Relaxed structures: GaAlN2

Biaxial strain was applied to GaAlN2 in the (100) plane. Positive strain is tensile. Indices refer to the conventional cell of the ordered crystal (Cm). On the hexagonal axes of the simpler crystal in which Al and Ga aren't told apart, (100) is of the type {0001}. The atoms and the rest of the lattice relaxed, so that the only stress is the imposed one.

GaAlN2 (Cm), -1.2% biaxial strain in the (100) plane, relaxed in PBE:
{"group": "Cm", "cell": {"a": 11.676, "b": 3.136, "c": 5.425, "beta": 117.68}, "sites": [["Al", "2a", 0.2506, 0.5, 0.083], ["Al", "2a", 0.4981, 0, 0.1638], ["Ga", "2a", 0.247, 0, 0.5805], ["Ga", "2a", 0.4996, 0.5, 0.6679], ["N", "2a", 0.0567, 0, 0.3825], ["N", "2a", 0.0655, 0.5, 0.9066], ["N", "2a", 0.3102, 0.5, 0.4707], ["N", "2a", 0.3123, 0, 0.9849]]}

GaAlN2 (Cm), -2.4% biaxial strain in the (100) plane, relaxed in PBE:
{"group": "Cm", "cell": {"a": 11.698, "b": 3.098, "c": 5.359, "beta": 117.26}, "sites": [["Al", "2a", 0.0026, 0.5, 0.837], ["Al", "2a", 0.2499, 0, 0.9177], ["Ga", "2a", 0.0012, 0, 0.3327], ["Ga", "2a", 0.254, 0.5, 0.4205], ["N", "2a", 0.1869, 0.5, 0.0145], ["N", "2a", 0.1891, 0, 0.5285], ["N", "2a", 0.4335, 0, 0.0924], ["N", "2a", 0.4426, 0.5, 0.6167]]}

GaAlN2 (Cm), -3.6% biaxial strain in the (100) plane, relaxed in PBE:
{"group": "Cm", "cell": {"a": 11.721, "b": 3.06, "c": 5.293, "beta": 116.84}, "sites": [["Al", "2a", 0.2495, 0.5, 0.0816], ["Al", "2a", 0.4967, 0, 0.1621], ["Ga", "2a", 0.2449, 0, 0.5785], ["Ga", "2a", 0.4978, 0.5, 0.6667], ["N", "2a", 0.058, 0, 0.384], ["N", "2a", 0.0675, 0.5, 0.9086], ["N", "2a", 0.3117, 0.5, 0.4724], ["N", "2a", 0.3139, 0, 0.9862]]}

GaAlN2 (Cm), -3.6% biaxial strain in the (100) plane, other dimensions held, relaxed in PBE:
{"group": "Cm", "cell": {"a": 11.563, "b": 3.06, "c": 5.293, "beta": 117.24}, "sites": [["Al", "2a", 0.2501, 0.5, 0.4181], ["Al", "2a", 0.4972, 0, 0.8318], ["Ga", "2a", 0.2456, 0, 0.912], ["Ga", "2a", 0.4986, 0.5, 0.3297], ["N", "2a", 0.0573, 0, 0.7314], ["N", "2a", 0.0669, 0.5, 0.2257], ["N", "2a", 0.3111, 0.5, 0.1504], ["N", "2a", 0.3133, 0, 0.641]]}
